Relaxed structures: MgNi2O4

In MgNi2O4, one Ni atom in 8 (site 1 of 3) was replaced by Zn or Ge. All runs used one cell of 28 atoms, in which the atoms and the lattice relaxed.

MgNi2O4 (C2/m), spin-polarized, relaxed in r2SCAN:
{"group": "C2/m", "cell": {"a": 10.008, "b": 5.806, "c": 5.823, "beta": 125.36}, "sites": [["Mg", "4i", 0.1204, 0.5, 0.3749], ["Ni", "2a", 0, 0, 0], ["Ni", "2c", 0, 0, 0.5], ["Ni", "4e", 0.25, 0.25, 0], ["O", "4i", 0.2267, 0, 0.7279], ["O", "4i", 0.2421, 0.5, 0.7879], ["O", "8j", 0.0177, 0.2212, 0.7812]]}

Zn substituting for Ni (site 1 of 3) in MgNi2O4 (C2/m), 1 in 8, spin-polarized, relaxed in r2SCAN:
{"group": "P2/m", "cell": {"a": 5.859, "b": 5.818, "c": 8.149, "beta": 90.03}, "sites": [["Mg", "2m", 0.2359, 0, 0.6201], ["Mg", "2n", 0.2643, 0.5, 0.8776], ["Ni", "1d", 0.5, 0, 0], ["Ni", "1f", 0, 0.5, 0.5], ["Ni", "1h", 0.5, 0.5, 0.5], ["Ni", "4o", 0.2572, 0.2502, 0.2516], ["O", "2m", 0.0554, 0, 0.26], ["O", "2m", 0.4918, 0, 0.7722], ["O", "2n", 0.0018, 0.5, 0.2707], ["O", "2n", 0.4562, 0.5, 0.251], ["O", "4o", 0.2619, 0.2798, 0.4839], ["O", "4o", 0.2681, 0.2249, 0.0192], ["Zn", "1a", 0, 0, 0]]}

Zn substituting for Ni (site 1 of 3) in MgNi2O4 (C2/m), 1 in 8, spin-polarized, relaxed in PBEsol:
{"group": "P2/m", "cell": {"a": 5.839, "b": 5.819, "c": 8.158, "beta": 90.03}, "sites": [["Mg", "2m", 0.2373, 0, 0.6186], ["Mg", "2n", 0.2625, 0.5, 0.8793], ["Ni", "1d", 0.5, 0, 0], ["Ni", "1f", 0, 0.5, 0.5], ["Ni", "1h", 0.5, 0.5, 0.5], ["Ni", "4o", 0.2562, 0.2504, 0.2516], ["O", "2m", 0.0539, 0, 0.2602], ["O", "2m", 0.499, 0, 0.7699], ["O", "2n", 0.008, 0.5, 0.2698], ["O", "2n", 0.457, 0.5, 0.253], ["O", "4o", 0.2601, 0.2819, 0.4828], ["O", "4o", 0.266, 0.2262, 0.0209], ["Zn", "1a", 0, 0, 0]]}

Ge substituting for Ni (site 1 of 3) in MgNi2O4 (C2/m), 1 in 8, spin-polarized, relaxed in r2SCAN:
28
Lattice="-0.0374 5.8009 0.0382 -3.3763 0.0531 4.7425 6.7308 -0.012 4.7818" pbc="T T T"
O -0.827 4.523 1.18
Mg 0.01 2.879 1.795
Ni 3.331 2.9 2.425
Mg 1.592 5.784 3.079
O 2.463 4.09 3.566
O 2.663 1.49 3.702
O 4.793 2.911 3.74
O -0.205 0.078 3.775
O 0.036 2.817 3.778
O -2.492 4.515 3.794
O 5.108 5.645 3.771
Ge 6.715 -0.006 4.796
Ni 4.173 1.439 4.768
Ni -0.883 1.514 4.787
Ni 1.643 2.927 4.796
Ni 4.169 4.34 4.805
Ni -0.887 4.414 4.824
O -1.821 0.209 5.821
O 5.778 1.338 5.797
O 3.251 3.036 5.814
O 3.491 5.775 5.817
O -1.507 2.942 5.851
O 0.624 4.363 5.889
O 0.823 1.764 6.026
Mg 1.695 0.069 6.512
Ni 5.027 0.02 7.168
Mg 3.276 2.974 7.796
O 4.114 1.33 8.412

Ge substituting for Ni (site 1 of 3) in MgNi2O4 (C2/m), 1 in 8, spin-polarized, relaxed in PBEsol:
28
Lattice="-0.0099 5.8077 0.0102 -3.3909 0.0141 4.7475 6.6987 -0.0031 4.7431" pbc="T T T"
Mg 0.041 2.894 1.793
Ni 3.329 2.908 2.391
Mg 1.579 5.805 3.044
O 2.487 4.133 3.554
O -0.272 0.029 3.712
O 4.747 2.904 3.661
O -2.509 4.49 3.743
O 5.082 5.705 3.717
O 2.549 1.563 3.751
O 0.04 2.807 3.769
Ni 4.149 1.451 4.746
Ge 6.683 0.002 4.758
Ni -0.886 1.477 4.776
Ni 1.634 2.915 4.765
Ni -0.882 4.379 4.784
Ni 4.153 4.353 4.754
O -1.815 0.125 5.813
O 5.776 1.34 5.787
O 3.227 3.022 5.761
O 0.718 4.266 5.779
O 3.54 5.801 5.818
O -1.48 2.926 5.869
O 5.863 4.526 5.906
O 0.78 1.697 5.976
Mg 1.689 0.025 6.486
Ni 4.988 0.009 7.131
Mg 3.226 2.936 7.737
O 4.103 1.301 8.367
